Monoclinic Na4F3Cl from first principles

Na4F3Cl was derived from Cs4F3Cl (C2/m; itself made from CsF by substitution) by replacing Cs by Na.

Quantum ESPRESSO relaxed the cell in PBEsol, with PseudoDojo 0.4.1 norm-conserving PBEsol pseudopotentials, cutoffs of 80 Ry for the orbitals and 320 Ry for the density, and Gaussian smearing of 0.02 eV. That geometry also served for the hybrid HSE06@PBE (GPAW). A copy was also relaxed with the machine-learned potential SevenNet-l3i5.

Computing times, on virtual CPUs of a shared server
Method | k-points | One run
PBEsol (Quantum ESPRESSO) | 8×8×4 | 2.8 min on 8 CPUs
HSE06@PBE (GPAW) | 5×5×3 | not given
SevenNet-l3i5 | n/a | under 1 s on 1 CPU
One run is the wall time to compute the 8-atom cell from scratch, at fixed geometry with those k-points, plus any analysis of its bands, orbitals and charges, which differs between methods.

Method | Band gap (eV) | Formation energy (eV/atom) | Volume per atom (Å³) | Bulk modulus (GPa)
PBEsol | 4.49 | −2.458 | 15.06 | n/a
HSE06@PBE | 5.95 | n/a | n/a | n/a
SevenNet-l3i5 | n/a | −2.477 | 16.22 | 25

In PBEsol the gap is direct; the valence edge is mainly Cl p; the conduction edge is mainly Na s. Local-orbital LDA in the program CP2K has no result, as its relaxation didn't settle in 14 steps.

At 0 K, SevenNet-l3i5 finds no imaginary vibration in a supercell of 64 atoms.

The crystal is monoclinic (C2/m). Its primitive cell in POSCAR format:
Na4F3Cl
1.0
5.6144 -1.7089 0.0316
5.6144 1.7089 0.0316
-0.9869 0 6.2713
F Cl Na
3 1 4
Direct
0.7456 0.7456 0.2165
0.2544 0.2544 0.7835
0 0 0
0.5 0.5 0.5
0.6274 0.6274 0.8904
0.3726 0.3726 0.1096
0.1376 0.1376 0.3215
0.8624 0.8624 0.6785